Relaxed structures: SrMgHfZrO6

Hydrostatic pressure was applied to SrMgHfZrO6. The atoms and the lattice relaxed at each pressure.

SrMgHfZrO6 (Pmm2), at 2 GPa, relaxed in PBEsol (VASP):
{"group": "Pmm2", "cell": {"a": 5.753, "b": 5.758, "c": 4.167}, "sites": [["Hf", "1d", 0.5, 0.5, 0.5061], ["Mg", "1b", 0, 0.5, 0.7166], ["O", "1a", 0, 0, 0.0318], ["O", "1d", 0.5, 0.5, 0.0353], ["O", "4i", 0.2455, 0.2569, 0.5731], ["Sr", "1c", 0.5, 0, 0.9735], ["Zr", "1a", 0, 0, 0.5019]]}

SrMgHfZrO6 (Pmm2), at 4 GPa, relaxed in PBEsol (VASP):
{"group": "Pmm2", "cell": {"a": 5.726, "b": 5.729, "c": 4.151}, "sites": [["Hf", "1d", 0.5, 0.5, 0.5045], ["Mg", "1b", 0, 0.5, 0.7237], ["O", "1a", 0, 0, 0.0292], ["O", "1d", 0.5, 0.5, 0.0329], ["O", "4i", 0.2456, 0.2567, 0.5733], ["Sr", "1c", 0.5, 0, 0.9742], ["Zr", "1a", 0, 0, 0.5001]]}

SrMgHfZrO6 (Pmm2), at 8 GPa, relaxed in PBEsol (VASP):
{"group": "Pmm2", "cell": {"a": 5.672, "b": 5.675, "c": 4.125}, "sites": [["Hf", "1d", 0.5, 0.5, 0.5006], ["Mg", "1b", 0, 0.5, 0.7371], ["O", "1a", 0, 0, 0.0244], ["O", "1d", 0.5, 0.5, 0.0285], ["O", "4i", 0.2458, 0.2564, 0.5741], ["Sr", "1c", 0.5, 0, 0.9747], ["Zr", "1a", 0, 0, 0.4959]]}
